Computed properties of ZrScAg5Hg (Amm2)

This crystal was modelled from ThHg3 (P63/mmc) by replacing Th by Sc, then replacing 50% of the Sc by Zr in an ordered pattern, then replacing 83.3% of the Hg by Ag in an ordered pattern.

Method
Our DFT code relaxed the cell in r2SCAN, with our DFT code's soft PAW datasets, plane waves to 500 eV, Gaussian smearing of 0.1 eV. A copy was also relaxed with PBEsol (our DFT code) and the machine-learned potential MACE-MPA-0.

Computing times, on virtual CPUs of a shared Intel Xeon (Granite Rapids) server
Method | k-points | One run
r2SCAN (our DFT code) | 7×7×8 | 3.7 min on 2 CPUs
r2SCAN (VASP) | 7×7×8 | not given
PBEsol (our DFT code) | 7×7×8 | 3.8 min on 1 CPU
MACE-MPA-0 | n/a | under 1 s on 1 CPU
One run is the wall time to compute the 8-atom cell from scratch, at fixed geometry with those k-points, plus any analysis of its bands, orbitals and charges, which differs between methods.

The density of states is a broadened average over interpolated bands, and can be 20% or more from the value at the Fermi level itself.

Properties
Formation energy (eV/atom): r2SCAN gives −0.096, PBEsol gives −0.144, MACE-MPA-0 gives −0.110
Volume per atom (Å³): r2SCAN gives 18.94, PBEsol gives 18.33, MACE-MPA-0 gives 19.32
Bulk modulus (GPa): MACE-MPA-0 gives 78
Density of states within 0.4 eV of E_F (states/eV per atom): r2SCAN gives 0.65, PBEsol gives 0.68

It has no band gap in r2SCAN.

Stability
At 0 K, MACE-MPA-0 finds no imaginary vibration in a supercell of 64 atoms. Its r2SCAN energy of mixing from ZrScHg6 and ZrScAg6 in the P-6m2 structure is −18 meV/atom.

Structure
The crystal is orthorhombic, Amm2 (No. 38), with a = 4.755 Å, b = 6.009 Å, c = 10.606 Å. Its sites are Ag 4e (1/2, 0.253, 0.4207), 2a (0, 0, 0.8376), 4d (0, 0.258, 0.0789); Hg 2b (1/2, 0, 0.1623); Zr 2b (1/2, 0, 0.6733); Sc 2a (0, 0, 0.3275).